Crystal record: Al2SeSCl2 (P-1)

This crystal was derived from AlSCl (C2/m) by replacing 50% of the S by Se in an ordered pattern.

Method
VASP relaxed the cell in HSE06+D3, with PBE PAW potentials (Al, S, Cl, Se), a 370 eV cutoff, Gaussian smearing of 0.02 eV, 25% exact exchange screened at 0.2 1/Å, and energies, forces and stresses corrected to twice the k-points along each axis by r2SCAN's change. A copy was also relaxed with r2SCAN+D3(BJ) (our DFT code) and the machine-learned potential MACE-MPA-0+D3(BJ).

Computing times, on virtual CPUs of a shared AMD EPYC server
Method | k-points | One run
HSE06+D3 (VASP) | 2×2×2 | not given
r2SCAN+D3(BJ) (our DFT code) | 4×4×4 | 84 s on 1 CPU
revTPSS (VASP) | 4×4×4 | not given
rMS-RPBEl (VASP) | 4×4×4 | not given
HISS (our DFT code) | 3×3×2 | 63 s on 1 CPU
MACE-MPA-0+D3(BJ) | n/a | under 1 s on 1 CPU
One run is the wall time to compute the 12-atom cell from scratch, at fixed geometry with those k-points, plus any analysis of its bands, orbitals and charges, which differs between methods. Semilocal runs correct the energies, forces and stresses of HSE06+D3 (VASP) for a coarse k-mesh, and a single run's time leaves them out.

The formation energy's elemental references include the S8 molecule. HSE06+D3 (VASP): In tests on layered crystals, this functional mostly had a layer's own lattice within 1%, but put the layers 2 to 3% too far apart. The HSE06+D3 k-mesh is coarse, which can put its gap about 0.05 eV off.

Structure
The crystal is triclinic (P-1). Its primitive cell in POSCAR format:
Al2SeSCl2
1.0
-4.3104 1.8429 -5.9227
-7.0928 -1.8691 0.1868
0.0133 7.4302 0.0107
Al Se S Cl
4 2 2 4
Direct
0.9476 0.7 0.941
0.9523 0.6936 0.4334
0.0524 0.3 0.559
0.0477 0.3064 0.0666
0.7981 0.4675 0.9149
0.2019 0.5325 0.5851
0.8267 0.4591 0.4084
0.1733 0.5409 0.0916
0.7163 0.055 0.0874
0.71 0.0458 0.5834
0.2837 0.945 0.4126
0.29 0.9542 0.9166

Properties
Property | Method and value
Band gap (eV) | HSE06+D3 gives 4.75, r2SCAN+D3(BJ) gives 4.08
Formation energy (eV/atom) | r2SCAN+D3(BJ) gives −1.451, MACE-MPA-0+D3(BJ) gives −1.331
Volume per atom (Å³) | HSE06+D3 gives 26.52, r2SCAN+D3(BJ) gives 24.97, MACE-MPA-0+D3(BJ) gives 25.62
Bulk modulus (GPa) | MACE-MPA-0+D3(BJ) gives 18

Stability
At 0 K, HSE06+D3 finds no imaginary vibration at the zone centre.